Tetragonal AgZn2AlS4 from first principles

The starting structure is a calculated one from the Alexandria database (agm004872948).

How was it computed?
The geometry is from r2SCAN (our DFT code, 500 eV cutoff) under symmetry constraints. Single-point runs followed with the hybrid HSE06 (our DFT code). Values from PBEsol (our DFT code) and the machine-learned potential SevenNet-l3i5+D3(BJ) follow a separate relaxation.

Computing times, on virtual CPUs of a shared AMD EPYC server
Method | k-points | One run
r2SCAN (our DFT code) | 7×7×7 | 52 s on 1 CPU
PBEsol (our DFT code) | 7×7×7 | 40 s on 1 CPU
r2SCAN+D4 (our DFT code) | 7×7×7 | 30 s on 1 CPU
LMBJ (VASP) | 7×7×7 | not given
PBE0 (VASP) | 4×4×4 | not given
HSE06 (our DFT code) | 4×4×4 | 77 s on 1 CPU
SevenNet-l3i5+D3(BJ) | n/a | under 1 s on 1 CPU
One run is the wall time to compute the 8-atom cell from scratch, at fixed geometry with those k-points, plus any analysis of its bands, orbitals and charges, which differs between methods.

The formation energy's elemental references include the S8 molecule.

What does the calculation predict?
Band gap (eV): r2SCAN gives 2.42, HSE06 gives 3.09, PBEsol gives 1.82
Formation energy (eV/atom): r2SCAN gives −0.953, PBEsol gives −0.790, SevenNet-l3i5+D3(BJ) gives −0.841
Volume per atom (Å³): r2SCAN gives 20.38, PBEsol gives 19.94, SevenNet-l3i5+D3(BJ) gives 20.19
Mean static permittivity: r2SCAN gives 8.3, PBEsol gives 8.9
Bulk modulus (GPa): PBEsol gives 77, SevenNet-l3i5+D3(BJ) gives 76
Harmonic-mean electron mass (m_e): r2SCAN gives 0.218, PBEsol gives 0.187

In r2SCAN the gap is direct; the valence edge is mainly S p and Ag d; the conduction edge is mainly Zn s and S s.

What is known of its stability?
At 0 K, r2SCAN finds no imaginary vibration at the zone centre.

Where are the atoms?
The crystal is tetragonal (I-42m). Its primitive cell in POSCAR format:
AgZn2AlS4
1.0
-2.7689 2.7689 5.3153
2.7689 -2.7689 5.3153
2.7689 2.7689 -5.3153
Al S Zn Ag
1 4 2 1
Direct
0.5 0.5 0
0.1419 0.6003 0
0.3997 0.3997 0.5416
0.6003 0.1419 0
0.8581 0.8581 0.4584
0.25 0.75 0.5
0.75 0.25 0.5
0 0 0

Al has 4 S at 2.26 Å; Zn has 4 S at 2.35 Å; Ag has 4 S at 2.52 Å.